Relaxed structures: Sr4In3Al

Shear strain was applied to Sr4In3Al between [100] and [001]. The strain is the decrease of the right angle between them, in hundredths of a radian. Indices refer to the conventional cell of the ordered crystal (Pmm2). Only the atoms relaxed in the strained cells.

Sr4In3Al (Pmm2), unstable to distortion according to a learned potential, relaxed in r2SCAN (VASP):
{"group": "Pmm2", "cell": {"a": 4.45, "b": 4.89, "c": 12.778}, "sites": [["Al", "1d", 0.5, 0.5, 0.0798], ["In", "1a", 0, 0, 0.7169], ["In", "1b", 0, 0.5, 0.575], ["In", "1c", 0.5, 0, 0.2106], ["Sr", "1a", 0, 0, 0.0004], ["Sr", "1b", 0, 0.5, 0.2897], ["Sr", "1c", 0.5, 0, 0.4983], ["Sr", "1d", 0.5, 0.5, 0.7948]]}

Sr4In3Al (Pmm2), unstable to distortion according to a learned potential, relaxed in PBEsol (VASP):
{"group": "Pmm2", "cell": {"a": 4.214, "b": 4.916, "c": 12.756}, "sites": [["Al", "1d", 0.5, 0.5, 0.079], ["In", "1a", 0, 0, 0.7168], ["In", "1b", 0, 0.5, 0.5752], ["In", "1c", 0.5, 0, 0.2113], ["Sr", "1a", 0, 0, 0.9977], ["Sr", "1b", 0, 0.5, 0.2923], ["Sr", "1c", 0.5, 0, 0.4957], ["Sr", "1d", 0.5, 0.5, 0.7975]]}

Sr4In3Al (Pmm2), unstable to distortion according to a learned potential, relaxed in BEEF-vdW (VASP):
{"group": "Pmm2", "cell": {"a": 4.361, "b": 5.043, "c": 12.911}, "sites": [["Al", "1d", 0.5, 0.5, 0.0759], ["In", "1a", 0, 0, 0.7199], ["In", "1b", 0, 0.5, 0.5722], ["In", "1c", 0.5, 0, 0.2137], ["Sr", "1a", 0, 0, 0.0008], ["Sr", "1b", 0, 0.5, 0.288], ["Sr", "1c", 0.5, 0, 0.4976], ["Sr", "1d", 0.5, 0.5, 0.7973]]}

Sr4In3Al (Pmm2), unstable to distortion according to a learned potential, relaxed in LDA (SIESTA):
{"group": "Pmm2", "cell": {"a": 4.138, "b": 4.854, "c": 12.571}, "sites": [["Al", "1d", 0.5, 0.5, 0.0784], ["In", "1a", 0, 0, 0.7173], ["In", "1b", 0, 0.5, 0.5744], ["In", "1c", 0.5, 0, 0.2122], ["Sr", "1a", 0, 0, 0.997], ["Sr", "1b", 0, 0.5, 0.2934], ["Sr", "1c", 0.5, 0, 0.4954], ["Sr", "1d", 0.5, 0.5, 0.7974]]}

Sr4In3Al (Pmm2), +1.2% shear strain between [100] and [001], relaxed in r2SCAN (VASP):
{"group": "Pm", "cell": {"a": 4.443, "b": 4.893, "c": 12.781, "beta": 90.69}, "sites": [["Al", "1b", 0.4991, 0.5, 0.0797], ["In", "1a", 0.0009, 0, 0.717], ["In", "1a", 0.501, 0, 0.2107], ["In", "1b", 0.9992, 0.5, 0.5749], ["Sr", "1a", 0.4971, 0, 0.4983], ["Sr", "1a", 0.9967, 0, 0.0004], ["Sr", "1b", 0.0031, 0.5, 0.2897], ["Sr", "1b", 0.5029, 0.5, 0.7948]]}

Sr4In3Al (Pmm2), +1.2% shear strain between [100] and [001], relaxed in PBEsol (VASP):
{"group": "Pm", "cell": {"a": 4.214, "b": 4.916, "c": 12.756, "beta": 90.69}, "sites": [["Al", "1b", 0.4985, 0.5, 0.079], ["In", "1a", 0.0012, 0, 0.7168], ["In", "1a", 0.5014, 0, 0.2113], ["In", "1b", 0.9989, 0.5, 0.5752], ["Sr", "1a", 0.4968, 0, 0.4958], ["Sr", "1a", 0.9965, 0, 0.9977], ["Sr", "1b", 0.0034, 0.5, 0.2923], ["Sr", "1b", 0.5033, 0.5, 0.7974]]}

Sr4In3Al (Pmm2), +1.2% shear strain between [100] and [001], relaxed in BEEF-vdW (VASP):
{"group": "Pm", "cell": {"a": 4.361, "b": 5.045, "c": 12.912, "beta": 90.69}, "sites": [["Al", "1b", 0.4993, 0.5, 0.0759], ["In", "1a", 0.0005, 0, 0.7199], ["In", "1a", 0.5024, 0, 0.2137], ["In", "1b", 0.998, 0.5, 0.5722], ["Sr", "1a", 0.4962, 0, 0.4976], ["Sr", "1a", 0.9973, 0, 0.0009], ["Sr", "1b", 0.0039, 0.5, 0.288], ["Sr", "1b", 0.5025, 0.5, 0.7973]]}

Sr4In3Al (Pmm2), +1.2% shear strain between [100] and [001], relaxed in LDA (SIESTA):
{"group": "Pm", "cell": {"a": 4.138, "b": 4.854, "c": 12.571, "beta": 90.69}, "sites": [["Al", "1b", 0.498, 0.5, 0.0785], ["In", "1a", 0.002, 0, 0.7173], ["In", "1a", 0.5012, 0, 0.2121], ["In", "1b", 0.9989, 0.5, 0.5744], ["Sr", "1a", 0.4968, 0, 0.4954], ["Sr", "1a", 0.9958, 0, 0.997], ["Sr", "1b", 0.0033, 0.5, 0.2935], ["Sr", "1b", 0.504, 0.5, 0.7974]]}

Sr4In3Al (Pmm2), +2.4% shear strain between [100] and [001], relaxed in r2SCAN (VASP):
{"group": "Pm", "cell": {"a": 4.443, "b": 4.893, "c": 12.782, "beta": 91.38}, "sites": [["Al", "1b", 0.4981, 0.5, 0.0797], ["In", "1a", 0.0018, 0, 0.717], ["In", "1a", 0.502, 0, 0.2108], ["In", "1b", 0.9985, 0.5, 0.5749], ["Sr", "1a", 0.4943, 0, 0.4984], ["Sr", "1a", 0.9934, 0, 0.0004], ["Sr", "1b", 0.0062, 0.5, 0.2896], ["Sr", "1b", 0.5057, 0.5, 0.7947]]}

Sr4In3Al (Pmm2), +2.4% shear strain between [100] and [001], relaxed in PBEsol (VASP):
{"group": "Pm", "cell": {"a": 4.214, "b": 4.916, "c": 12.756, "beta": 91.38}, "sites": [["Al", "1b", 0.497, 0.5, 0.0789], ["In", "1a", 0.0026, 0, 0.7169], ["In", "1a", 0.5027, 0, 0.2114], ["In", "1b", 0.9979, 0.5, 0.5751], ["Sr", "1a", 0.4937, 0, 0.4958], ["Sr", "1a", 0.9929, 0, 0.9978], ["Sr", "1b", 0.0066, 0.5, 0.2923], ["Sr", "1b", 0.5067, 0.5, 0.7974]]}

Sr4In3Al (Pmm2), +2.4% shear strain between [100] and [001], relaxed in BEEF-vdW (VASP):
{"group": "Pm", "cell": {"a": 4.362, "b": 5.045, "c": 12.913, "beta": 91.38}, "sites": [["Al", "1b", 0.4981, 0.5, 0.0758], ["In", "1a", 0.0014, 0, 0.72], ["In", "1a", 0.5044, 0, 0.2138], ["In", "1b", 0.9964, 0.5, 0.5721], ["Sr", "1a", 0.4926, 0, 0.4976], ["Sr", "1a", 0.9943, 0, 0.0009], ["Sr", "1b", 0.0075, 0.5, 0.288], ["Sr", "1b", 0.5053, 0.5, 0.7973]]}

Sr4In3Al (Pmm2), +2.4% shear strain between [100] and [001], relaxed in LDA (SIESTA):
{"group": "Pm", "cell": {"a": 4.138, "b": 4.854, "c": 12.571, "beta": 91.38}, "sites": [["Al", "1b", 0.4957, 0.5, 0.0784], ["In", "1a", 0.004, 0, 0.7173], ["In", "1a", 0.5025, 0, 0.2122], ["In", "1b", 0.9979, 0.5, 0.5743], ["Sr", "1a", 0.4936, 0, 0.4954], ["Sr", "1a", 0.9915, 0, 0.9971], ["Sr", "1b", 0.0067, 0.5, 0.2934], ["Sr", "1b", 0.5081, 0.5, 0.7973]]}

Sr4In3Al (Pmm2), +3.6% shear strain between [100] and [001], relaxed in r2SCAN (VASP):
{"group": "Pm", "cell": {"a": 4.444, "b": 4.893, "c": 12.783, "beta": 92.07}, "sites": [["Al", "1b", 0.4968, 0.5, 0.0796], ["In", "1a", 0.0028, 0, 0.7171], ["In", "1a", 0.5029, 0, 0.2108], ["In", "1b", 0.9979, 0.5, 0.5748], ["Sr", "1a", 0.4916, 0, 0.4985], ["Sr", "1a", 0.9899, 0, 0.0005], ["Sr", "1b", 0.0092, 0.5, 0.2896], ["Sr", "1b", 0.5088, 0.5, 0.7946]]}

Sr4In3Al (Pmm2), +3.6% shear strain between [100] and [001], relaxed in PBEsol (VASP):
{"group": "Pm", "cell": {"a": 4.215, "b": 4.916, "c": 12.758, "beta": 92.06}, "sites": [["Al", "1b", 0.4952, 0.5, 0.0788], ["In", "1a", 0.0038, 0, 0.7169], ["In", "1a", 0.504, 0, 0.2115], ["In", "1b", 0.9972, 0.5, 0.575], ["Sr", "1a", 0.4904, 0, 0.4958], ["Sr", "1a", 0.989, 0, 0.9979], ["Sr", "1b", 0.0101, 0.5, 0.2922], ["Sr", "1b", 0.5103, 0.5, 0.7974]]}

Sr4In3Al (Pmm2), +3.6% shear strain between [100] and [001], relaxed in BEEF-vdW (VASP):
{"group": "Pm", "cell": {"a": 4.362, "b": 5.045, "c": 12.914, "beta": 92.06}, "sites": [["Al", "1b", 0.4968, 0.5, 0.0757], ["In", "1a", 0.0026, 0, 0.72], ["In", "1a", 0.5062, 0, 0.2139], ["In", "1b", 0.9949, 0.5, 0.572], ["Sr", "1a", 0.4891, 0, 0.4977], ["Sr", "1a", 0.9911, 0, 0.001], ["Sr", "1b", 0.011, 0.5, 0.2878], ["Sr", "1b", 0.5083, 0.5, 0.7972]]}

Sr4In3Al (Pmm2), +3.6% shear strain between [100] and [001], relaxed in LDA (SIESTA):
{"group": "Pm", "cell": {"a": 4.139, "b": 4.854, "c": 12.572, "beta": 92.06}, "sites": [["Al", "1b", 0.4936, 0.5, 0.0783], ["In", "1a", 0.006, 0, 0.7174], ["In", "1a", 0.5038, 0, 0.2123], ["In", "1b", 0.9968, 0.5, 0.5743], ["Sr", "1a", 0.4902, 0, 0.4955], ["Sr", "1a", 0.9871, 0, 0.9972], ["Sr", "1b", 0.0102, 0.5, 0.2933], ["Sr", "1b", 0.5123, 0.5, 0.7973]]}
